Computed properties of Fe6GaSi (P-6m2)

Fe6GaSi was derived from Fe6GaGe (P-6m2) by replacing Ge by Si.

VASP relaxed the cell in r2SCAN, with PBE PAW potentials (Si, Fe, Ga_d), a 500 eV cutoff, Gaussian smearing of 0.1 eV. A copy was also relaxed with PBEsol (VASP), the machine-learned potential SevenNet-l3i5 and N12 (VASP).

Computing times, on virtual CPUs of a shared Intel Xeon server
Method | k-points | One run
r2SCAN (VASP) | 9×9×10 | not given
PBEsol (VASP) | 9×9×10 | not given
N12 (VASP) | 9×9×10 | not given
SevenNet-l3i5 | n/a | under 1 s on 1 CPU
PBEsol+DMFT (w2dynamics) | 10×10×10 | 7.3 min on 8 CPUs
One run is the wall time to compute the 8-atom cell from scratch, at fixed geometry with those k-points, plus any analysis of its bands, orbitals and charges, which differs between methods. DMFT's k-points and times are for primitive cells, which can have fewer atoms, and one run covers its bands and all the iterations of its loop.

r2SCAN tends to overstate a metal's moments. N12 is a nonseparable gradient functional of the Minnesota family, fitted to molecules and solids. The density of states is a broadened average over interpolated bands, and can be 20% or more from the value at the Fermi level itself. The spins were started parallel, and another order may lie lower.

The crystal is hexagonal (P-6m2). Its primitive cell in JSON:
{"lattice_angstrom": [[-2.5557, 4.4266, 0.0], [-2.5557, -4.4266, 0.0], [0.0, 0.0, 4.1869]], "species": ["Fe", "Fe", "Fe", "Fe", "Fe", "Fe", "Ga", "Si"], "fractional": [[0.503, 0.497, 0.0], [0.9941, 0.497, 0.0], [0.503, 0.0059, 0.0], [0.8269, 0.1731, 0.5], [0.3462, 0.1731, 0.5], [0.8269, 0.6538, 0.5], [0.0, 0.0, 0.0], [0.3333, 0.6667, 0.5]]}

Property | r2SCAN | PBEsol | SevenNet-l3i5 | N12
Formation energy (eV/atom) | −0.130 | −0.218 | −0.233 | −0.281
Spin moment per atom (μB) | 1.84 | 1.52 | n/a | 1.50
Volume per atom (Å³) | 11.84 | 11.20 | 11.63 | 11.27
Bulk modulus (GPa) | n/a | n/a | 130 | n/a
Density of states at E_F (states/eV per atom) | 0.57 | 0.82 | n/a | 0.83

It has no band gap in r2SCAN, and the states at the Fermi level are mainly Fe d. Dynamical mean-field theory (PBEsol+DMFT in w2dynamics; U = 6.6 eV and J = 0.82 eV on Fe d) describes the paramagnet at 600 K. Such results depend on U and J. The paramagnet is a metal whose quasiparticles are damped, so its mass enhancement is rough. It has a mass enhancement of 3.7 and unscreened d moments of up to 1.5 μB.

At 0 K, SevenNet-l3i5 finds no imaginary vibration in a supercell of 64 atoms.